Relaxed structures: Nb5GaSn2

Films of Nb5GaSn2 were cut with (001), (010) or (100) faces. Each has the bulk's composition, and bare surfaces. The in-plane lattice was held at the bulk's, and all atoms relaxed.

Nb5GaSn2 (C2/c), relaxed in r2SCAN:
{"group": "C2/c", "cell": {"a": 11.853, "b": 10.675, "c": 5.153, "beta": 115.76}, "sites": [["Ga", "4e", 0, 0.0001, 0.75], ["Nb", "4e", 0, 0.4998, 0.25], ["Nb", "8f", 0.071, 0.2172, 0.0714], ["Nb", "8f", 0.2172, 0.071, 0.7169], ["Sn", "8f", 0.1686, 0.3314, 0.6689]]}

The (001) surface of Nb5GaSn2 (C2/c), 11.5 Å film, relaxed in r2SCAN:
40
Lattice="7.9784 -0.0021 0 -0.8349 7.9346 0 0 0 23.8893" pbc="T T F"
Nb 1.948 1.513 6.899
Sn 4.452 5.644 6.954
Ga 0.451 6.786 7.153
Nb 6.839 0.165 7.341
Nb 4.445 2.792 7.275
Sn 7.488 2.917 7.278
Nb 1.955 4.429 7.704
Nb 2.871 7.759 8.132
Nb 6.805 5.21 8.737
Nb 0.566 0.502 9.364
Nb 5.71 2.117 9.455
Sn 2.877 2.152 9.503
Ga 1.252 6.168 9.618
Nb 3.698 4.821 9.824
Sn 5.195 7.227 9.977
Nb 0.56 3.555 10.241
Nb 2.712 7.819 11.217
Sn 6.093 4.072 11.566
Nb -0.439 6.528 11.712
Nb 6.446 1.294 11.945
Ga 1.991 5.209 11.945
Nb 3.556 2.93 12.177
Sn 1.266 1.236 12.323
Nb 4.511 6.199 12.672
Nb 0.494 3.614 13.648
Sn 4.498 0.672 13.913
Nb 1.427 6.866 14.065
Ga 3.021 4.575 14.272
Nb 7.341 0.649 14.434
Sn 6.836 5.77 14.386
Nb 5.436 3.298 14.525
Nb 2.324 2.062 15.153
Nb 4.435 6.351 15.757
Nb 1.219 5.092 16.185
Nb 5.281 1.567 16.548
Sn -0.028 2.502 16.611
Nb -0.669 7.398 16.614
Ga 3.719 3.842 16.736
Sn 2.166 7.703 16.935
Nb 6.298 4.779 16.99

The (001) surface of Nb5GaSn2 (C2/c), 11.5 Å film, relaxed in PBEsol:
40
Lattice="7.917 -0.0014 0 -0.8278 7.8736 0 0 0 23.8893" pbc="T T F"
Nb 1.919 1.507 6.966
Sn 4.436 5.605 6.988
Ga 0.428 6.729 7.164
Nb 4.421 2.774 7.322
Sn 7.419 2.926 7.302
Nb 6.755 0.191 7.383
Nb 1.95 4.394 7.726
Nb 2.852 7.693 8.161
Nb 6.742 5.176 8.784
Nb 0.562 0.498 9.38
Sn 2.859 2.131 9.534
Nb 5.671 2.105 9.481
Ga 1.239 6.113 9.627
Nb 3.673 4.784 9.835
Sn 5.15 7.174 10.001
Nb 0.555 3.517 10.254
Nb 2.681 7.754 11.222
Sn 6.047 4.048 11.571
Nb -0.435 6.479 11.708
Nb 6.406 1.296 11.945
Ga 1.971 5.164 11.945
Nb 3.53 2.909 12.181
Sn 1.264 1.228 12.318
Nb 4.473 6.14 12.667
Nb 0.481 3.584 13.636
Sn 4.466 0.662 13.888
Nb 1.415 6.817 14.054
Ga 2.992 4.536 14.262
Nb 7.288 0.65 14.408
Sn 6.779 5.729 14.356
Nb 5.394 3.275 14.509
Nb 2.313 2.037 15.105
Nb 4.394 6.304 15.729
Nb 1.208 5.063 16.164
Nb 5.271 1.527 16.506
Sn 0.005 2.475 16.587
Nb -0.662 7.351 16.567
Ga 3.689 3.792 16.725
Nb 6.257 4.729 16.923
Sn 2.152 7.661 16.901

The (010) surface of Nb5GaSn2 (C2/c), 10.6 Å film, relaxed in r2SCAN:
32
Lattice="10.6741 0.0082 0 0.004 5.1537 0 0 0 22.906" pbc="T T F"
Sn 1.843 0.007 6.872
Nb 4.628 0.003 6.882
Nb 6.048 2.582 6.882
Sn 8.833 2.578 6.872
Nb 3.205 2.582 7.926
Nb 7.475 5.157 7.926
Nb 0.001 1.288 8.722
Nb 0.003 3.865 8.706
Ga 5.338 1.293 9.085
Ga 5.34 3.869 9.087
Nb 3.017 0.007 9.58
Nb 7.659 2.578 9.58
Sn 1.872 2.583 10.474
Sn 8.808 5.156 10.474
Nb 6.09 0.008 11.336
Nb 4.586 2.577 11.336
Nb 0.753 0.004 11.57
Nb 9.923 2.581 11.57
Sn 7.209 2.587 12.432
Sn 3.471 5.152 12.432
Nb 8.354 0.011 13.326
Nb 2.322 2.574 13.326
Ga 0.001 1.288 13.822
Ga 0.003 3.865 13.819
Nb 5.338 1.293 14.184
Nb 5.34 3.869 14.2
Nb 8.542 2.586 14.98
Nb 2.138 5.152 14.98
Sn 7.18 0.011 16.034
Nb 9.965 0.008 16.024
Nb 0.711 2.577 16.024
Sn 3.496 2.574 16.034

The (010) surface of Nb5GaSn2 (C2/c), 10.6 Å film, relaxed in PBEsol:
32
Lattice="10.5932 0.0054 0 0.0026 5.1148 0 0 0 22.906" pbc="T T F"
Sn 1.835 0.003 6.898
Nb 4.611 0.003 6.917
Nb 5.983 2.56 6.917
Sn 8.759 2.56 6.898
Nb 3.166 2.56 7.949
Nb 7.431 5.118 7.949
Nb 0.001 1.279 8.738
Nb 0.002 3.836 8.734
Ga 5.297 1.281 9.113
Ga 5.299 3.839 9.114
Nb 2.982 0.003 9.586
Nb 7.613 2.56 9.586
Sn 1.861 2.559 10.488
Sn 8.737 5.118 10.488
Nb 6.048 0.004 11.344
Nb 4.546 2.559 11.344
Nb 0.752 0.001 11.562
Nb 9.843 2.562 11.562
Sn 7.157 2.562 12.418
Sn 3.44 5.116 12.418
Nb 8.278 0.005 13.321
Nb 2.316 2.558 13.321
Ga 0.001 1.279 13.793
Ga 0.002 3.836 13.792
Nb 5.297 1.281 14.168
Nb 5.299 3.839 14.172
Nb 8.462 2.563 14.957
Nb 2.135 5.115 14.957
Sn 7.132 0.006 16.008
Nb 9.908 0.005 15.989
Nb 0.687 2.557 15.989
Sn 3.462 2.557 16.008

The (100) surface of Nb5GaSn2 (C2/c), 10.6 Å film, relaxed in r2SCAN:
32
Lattice="10.6749 0 0 0 5.1537 0 0 0 22.9044" pbc="T T F"
Sn 1.843 0 6.871
Nb 4.628 0 6.882
Nb 6.047 2.577 6.882
Sn 8.832 2.577 6.871
Nb 7.472 0 7.926
Nb 3.203 2.577 7.926
Nb 0 1.288 8.714
Nb 0 3.865 8.714
Ga 5.337 1.288 9.086
Ga 5.337 3.865 9.086
Nb 3.017 0 9.579
Nb 7.658 2.577 9.579
Sn 8.804 0 10.473
Sn 1.871 2.577 10.473
Nb 6.091 0 11.335
Nb 4.584 2.577 11.335
Nb 0.753 0 11.569
Nb 9.922 2.577 11.569
Sn 3.467 0 12.431
Sn 7.208 2.577 12.431
Nb 8.355 0 13.326
Nb 2.32 2.577 13.326
Ga 0 1.288 13.819
Ga 0 3.865 13.819
Nb 5.337 1.288 14.191
Nb 5.337 3.865 14.191
Nb 2.134 0 14.979
Nb 8.541 2.577 14.979
Sn 7.18 0 16.033
Nb 9.966 0 16.022
Nb 0.709 2.577 16.022
Sn 3.495 2.577 16.033

The (100) surface of Nb5GaSn2 (C2/c), 10.6 Å film, relaxed in PBEsol:
32
Lattice="10.5938 0 0 0 5.1148 0 0 0 22.9044" pbc="T T F"
Sn 1.836 0 6.897
Nb 4.611 0 6.917
Nb 5.983 2.557 6.917
Sn 8.758 2.557 6.897
Nb 7.429 0 7.948
Nb 3.165 2.557 7.948
Nb 0 1.279 8.736
Nb 0 3.836 8.736
Ga 5.297 1.279 9.113
Ga 5.297 3.836 9.113
Nb 2.982 0 9.585
Nb 7.612 2.557 9.585
Sn 8.734 0 10.487
Sn 1.859 2.557 10.487
Nb 6.049 0 11.343
Nb 4.545 2.557 11.343
Nb 0.752 0 11.561
Nb 9.842 2.557 11.561
Sn 3.438 0 12.418
Sn 7.156 2.557 12.418
Nb 8.279 0 13.32
Nb 2.315 2.557 13.32
Ga 0 1.279 13.791
Ga 0 3.836 13.791
Nb 5.297 1.279 14.169
Nb 5.297 3.836 14.169
Nb 2.132 0 14.956
Nb 8.462 2.557 14.956
Sn 7.133 0 16.007
Nb 9.908 0 15.988
Nb 0.686 2.557 15.988
Sn 3.461 2.557 16.007
